Relaxed structures: TiSi2

In strained TiSi2, one Si atom in 24 was replaced by Al or As. All runs used one cell of 36 atoms, in which the atoms and the lattice normal to the strained plane relaxed.

TiSi2 (Fddd), under +1% of biaxial strain in the (001) plane, relaxed in PBE (VASP):
{"group": "Fddd", "origin": 2, "cell": {"a": 4.854, "b": 8.35, "c": 8.543}, "sites": [["Si", "16f", 0.125, 0.2882, 0.125], ["Ti", "8b", 0.125, 0.125, 0.625]]}

Al substituting for Si in TiSi2 (Fddd), under +1% of biaxial strain in the (001) plane, 1 in 24, relaxed in PBE (VASP):
36
Lattice="7.2191 -4.197 0 -3.6601 -6.2957 4.2914 -3.6589 -6.2936 -4.2871" pbc="T T T"
Ti 1.142 -10.457 -2.196
Si -1.289 -9.066 -2.151
Si -1.226 -11.896 -2.122
Ti -3.673 -10.497 -2.137
Si 3.531 -9.071 -2.143
Si -3.685 -7.699 -2.125
Si 1.188 -7.709 -2.143
Ti -1.256 -6.287 -2.143
Ti 3.553 -6.308 -2.09
Si 1.142 -4.884 -2.135
Si -1.272 -13.255 0.013
Si -3.666 -11.914 0.008
Al 1.141 -11.893 0.003
Ti -6.094 -10.529 0.001
Ti -1.327 -10.458 0.003
Si -3.704 -9.076 0.003
Si 1.131 -9.122 -0.007
Si -1.219 -7.705 -0.002
Si 3.604 -7.719 0.017
Ti -3.624 -6.28 0.005
Ti 1.179 -6.3 0.008
Si -1.254 -4.876 -0.002
Si 3.574 -4.885 0.001
Si 1.213 -3.513 0.001
Ti -1.214 -2.102 0.001
Si 1.178 -0.694 0.003
Si -4.892 -9.774 2.131
Si -0.027 -9.834 2.128
Ti -2.454 -8.4 2.143
Ti 2.356 -8.389 2.146
Si -0.064 -6.982 2.146
Si 4.768 -6.996 2.133
Si -2.415 -5.615 2.146
Si 2.339 -11.174 2.16
Si 2.391 -9.805 4.275
Ti -0.041 -8.4 4.284

As substituting for Si in TiSi2 (Fddd), under +1% of biaxial strain in the (001) plane, 1 in 24, relaxed in PBE (VASP):
36
Lattice="7.2191 -4.197 0 -3.658 -6.2921 4.2699 -3.661 -6.2972 -4.28" pbc="T T T"
Si 2.374 -9.791 -4.257
Ti -0.059 -8.395 -4.275
Si -2.483 -6.981 -4.278
Si -3.619 -7.719 -2.153
Ti 1.14 -10.493 -2.129
Si -1.295 -9.08 -2.138
Si 3.552 -9.085 -2.142
Si 1.173 -7.702 -2.142
Ti -1.247 -6.295 -2.142
Si -1.183 -3.53 -2.131
Ti 1.121 -14.678 -0.01
Si -1.381 -13.297 -0.006
Si -3.67 -11.906 -0.011
As 1.178 -11.914 -0.007
Ti -1.245 -10.506 -0.007
Ti 3.551 -10.497 -0.004
Si -3.645 -9.11 -0.007
Si 1.113 -9.006 -0.007
Si -1.228 -7.705 -0.003
Si 3.583 -7.712 -0.027
Ti 1.165 -6.289 -0.009
Ti 5.997 -6.294 -0.002
Si -1.262 -4.882 -0.005
Si 3.561 -4.878 -0.002
Si 1.213 -3.513 -0.002
Ti -0.076 -12.584 2.116
Si -2.508 -11.167 2.124
Si -0.034 -9.79 2.143
Ti -2.468 -8.387 2.134
Ti 2.37 -8.395 2.133
Si -0.071 -6.976 2.133
Si 4.749 -7.041 2.076
Si -2.407 -5.618 2.133
Si 2.393 -5.615 2.124
Ti -0.031 -4.194 2.132
Si 2.37 -11.132 2.19
